Relaxed structures: Na2TiF6

One point defect at a time was put into Na2TiF6: F vacancy; Na interstitial; Li interstitial. The perfect cell has 27 atoms. Its lattice was held, and the atoms relaxed.

Na2TiF6 (P-31m), relaxed in r2SCAN+D3(BJ)-ATM:
{"group": "P-31m", "cell": {"a": 5.329, "c": 4.606}, "sites": [["F", "6k", 0, 0.289, 0.2674], ["Na", "2c", "1/3", "2/3", 0], ["Ti", "1b", 0, 0, 0.5]]}

A neutral F vacancy in Na2TiF6 (P-31m), 27-atom cell, spin-polarized, relaxed in r2SCAN:
26
Lattice="5.3525 0 4.6189 -2.6762 4.6354 4.6189 -2.6762 -4.6354 4.6189" pbc="T T T"
Ti -0.257 0 2.492
F 0.93 -1.301 3.227
F 0.93 1.301 3.227
F -1.842 0 3.445
F 3.792 0 3.404
F -1.893 -3.322 3.506
F -1.893 3.322 3.506
Na -2.732 -1.581 4.727
Na -2.732 1.581 4.727
F -0.698 -1.335 5.762
F 1.587 0 5.831
F -0.698 1.335 5.762
Ti 0.043 0 6.886
F -1.55 0 7.91
F 0.754 -1.335 7.989
F 0.754 1.335 7.989
Na -2.544 -1.651 9.053
Na -2.544 1.651 9.053
Na 0.029 -3.092 9.242
Na 0.029 3.092 9.242
F -0.782 -1.34 10.492
F 1.546 0 10.537
F -0.782 1.34 10.492
F 1.838 -3.247 10.558
F 1.838 3.247 10.558
Ti -0.004 0 11.594

A neutral F vacancy in Na2TiF6 (P-31m), 27-atom cell, spin-polarized, relaxed in PBEsol:
26
Lattice="5.4055 0 4.6236 -2.7027 4.6813 4.6236 -2.7027 -4.6813 4.6236" pbc="T T T"
Ti -0.368 0 2.537
F 0.857 -1.285 3.196
F 0.857 1.285 3.196
F 3.827 0 3.373
F -1.918 -3.356 3.505
F -1.918 3.356 3.505
F -1.827 0 3.581
Na -2.764 -1.629 4.806
Na -2.764 1.629 4.806
F -0.668 -1.355 5.774
F 1.64 0 5.833
F -0.668 1.355 5.774
F 4.561 -1.309 5.9
F 4.561 1.309 5.9
Ti 0.077 0 6.897
F -1.536 0 7.92
F 0.79 -1.345 8.003
F 0.79 1.345 8.003
Na -2.566 -1.646 9.045
Na -2.566 1.646 9.045
Na 0.005 -3.127 9.199
Na 0.005 3.127 9.199
F -0.76 -1.345 10.487
F -0.76 1.345 10.487
F 1.57 0 10.572
Ti -0.004 0 11.597

A neutral F vacancy in Na2TiF6 (P-31m), 27-atom cell, spin-polarized, relaxed in r2SCAN+D3(BJ)-ATM:
26
Lattice="5.3292 0 4.6056 -2.6646 4.6152 4.6056 -2.6646 -4.6152 4.6056" pbc="T T T"
Ti -0.239 0 2.476
F 0.942 -1.302 3.216
F 0.942 1.302 3.216
F -1.834 0 3.42
F 3.768 0 3.399
F -1.884 -3.303 3.497
F -1.884 3.303 3.497
Na -2.719 -1.568 4.704
Na -2.719 1.568 4.704
F -0.7 -1.333 5.744
F -0.7 1.333 5.744
F 1.581 0 5.815
Ti 0.039 0 6.868
F -1.553 0 7.889
F 0.749 -1.333 7.968
F 0.749 1.333 7.968
Na -2.536 -1.644 9.028
Na -2.536 1.644 9.028
Na 0.031 -3.077 9.225
Na 0.031 3.077 9.225
F 1.833 -3.221 10.529
F -0.787 -1.339 10.466
F 1.538 0 10.504
F -0.787 1.339 10.466
F 1.833 3.221 10.529
Ti -0.007 0 11.562

A neutral Na interstitial in Na2TiF6 (P-31m), 27-atom cell, spin-polarized, relaxed in r2SCAN:
{"group": "R32", "cell": {"a": 9.271, "c": 13.857}, "sites": [["F", "18f", 0.0848, 0.5182, 0.081], ["F", "18f", 0.0954, 0.2244, 0.7407], ["F", "18f", 0.0989, 0.5318, 0.7427], ["Na", "6c", 0, 0, 0.1542], ["Na", "6c", 0, 0, 0.3618], ["Na", "9e", 0, 0.6688, 0.5], ["Ti", "9d", 0, 0.3286, 0]]}

A neutral Na interstitial in Na2TiF6 (P-31m), 27-atom cell, spin-polarized, relaxed in PBEsol:
{"group": "R32", "cell": {"a": 9.363, "c": 13.871}, "sites": [["F", "18f", 0.085, 0.5181, 0.0806], ["F", "18f", 0.093, 0.2245, 0.7409], ["F", "18f", 0.0969, 0.5288, 0.7422], ["Na", "6c", 0, 0, 0.1513], ["Na", "6c", 0, 0, 0.3618], ["Na", "9e", 0, 0.669, 0.5], ["Ti", "9d", 0, 0.3303, 0]]}

A neutral Na interstitial in Na2TiF6 (P-31m), 27-atom cell, spin-polarized, relaxed in r2SCAN+D3(BJ)-ATM:
{"group": "R32", "cell": {"a": 9.23, "c": 13.817}, "sites": [["F", "18f", 0.0845, 0.5179, 0.0814], ["F", "18f", 0.0963, 0.2244, 0.7405], ["F", "18f", 0.0997, 0.5331, 0.7427], ["Na", "6c", 0, 0, 0.155], ["Na", "6c", 0, 0, 0.3623], ["Na", "9e", 0, 0.6686, 0.5], ["Ti", "9d", 0, 0.328, 0]]}

A neutral Li interstitial in Na2TiF6 (P-31m), 27-atom cell, spin-polarized, relaxed in r2SCAN:
{"group": "R32", "cell": {"a": 9.271, "c": 13.857}, "sites": [["F", "18f", 0.0837, 0.2072, 0.08], ["F", "18f", 0.0841, 0.533, 0.4039], ["F", "18f", 0.0867, 0.2388, 0.4133], ["Li", "3a", 0, 0, 0], ["Na", "3b", 0, 0, 0.5], ["Na", "6c", 0, 0, 0.1979], ["Na", "9e", 0, 0.6729, 0.5], ["Ti", "9d", 0, 0.3234, 0]]}

A neutral Li interstitial in Na2TiF6 (P-31m), 27-atom cell, spin-polarized, relaxed in PBEsol:
{"group": "R32", "cell": {"a": 9.363, "c": 13.871}, "sites": [["F", "18f", 0.0823, 0.207, 0.0799], ["F", "18f", 0.0826, 0.5313, 0.4035], ["F", "18f", 0.0848, 0.2397, 0.413], ["Li", "3a", 0, 0, 0], ["Na", "3b", 0, 0, 0.5], ["Na", "6c", 0, 0, 0.2004], ["Na", "9e", 0, 0.6729, 0.5], ["Ti", "9d", 0, 0.322, 0]]}

A neutral Li interstitial in Na2TiF6 (P-31m), 27-atom cell, spin-polarized, relaxed in r2SCAN+D3(BJ)-ATM:
{"group": "R32", "cell": {"a": 9.23, "c": 13.817}, "sites": [["F", "18f", 0.084, 0.2072, 0.0802], ["F", "18f", 0.0842, 0.5339, 0.4038], ["F", "18f", 0.0872, 0.2384, 0.4134], ["Li", "3a", 0, 0, 0], ["Na", "3b", 0, 0, 0.5], ["Na", "6c", 0, 0, 0.1978], ["Na", "9e", 0, 0.6732, 0.5], ["Ti", "9d", 0, 0.3235, 0]]}
